Relaxed structures: Ag3Sn

Biaxial strain was applied to Ag3Sn in the (001) plane. Positive strain is tensile. The atoms and the rest of the lattice relaxed, so that the only stress is the imposed one.

Ag3Sn (Pmmn), -1.6% biaxial strain in the (001) plane, relaxed in PBEsol (VASP):
{"group": "Pmmn", "origin": 2, "cell": {"a": 4.711, "b": 5.836, "c": 5.216}, "sites": [["Ag", "2b", 0.25, 0.75, 0.6739], ["Ag", "4e", 0.25, 0.5011, 0.1611], ["Sn", "2a", 0.25, 0.25, 0.6641]]}

Ag3Sn (Pmmn), -0.8% biaxial strain in the (001) plane, relaxed in PBEsol (VASP):
{"group": "Pmmn", "origin": 2, "cell": {"a": 4.749, "b": 5.883, "c": 5.164}, "sites": [["Ag", "2b", 0.25, 0.75, 0.674], ["Ag", "4e", 0.25, 0.501, 0.1625], ["Sn", "2a", 0.25, 0.25, 0.6665]]}

Ag3Sn (Pmmn), +0.8% biaxial strain in the (001) plane, relaxed in PBEsol (VASP):
{"group": "Pmmn", "origin": 2, "cell": {"a": 4.825, "b": 5.978, "c": 5.079}, "sites": [["Ag", "2b", 0.25, 0.75, 0.6743], ["Ag", "4e", 0.25, 0.5008, 0.1648], ["Sn", "2a", 0.25, 0.25, 0.6699]]}

Ag3Sn (Pmmn), +1.6% biaxial strain in the (001) plane, relaxed in PBEsol (VASP):
{"group": "Pmmn", "origin": 2, "cell": {"a": 4.864, "b": 6.025, "c": 5.038}, "sites": [["Ag", "2b", 0.25, 0.75, 0.6744], ["Ag", "4e", 0.25, 0.5008, 0.1659], ["Sn", "2a", 0.25, 0.25, 0.6716]]}

Ag3Sn (Pmmn), +1.6% biaxial strain in the (001) plane, other dimensions held, relaxed in PBEsol (VASP):
{"group": "Pmmn", "origin": 2, "cell": {"a": 4.864, "b": 6.025, "c": 5.117}, "sites": [["Ag", "2b", 0.25, 0.75, 0.6748], ["Ag", "4e", 0.25, 0.5008, 0.1646], ["Sn", "2a", 0.25, 0.25, 0.6699]]}
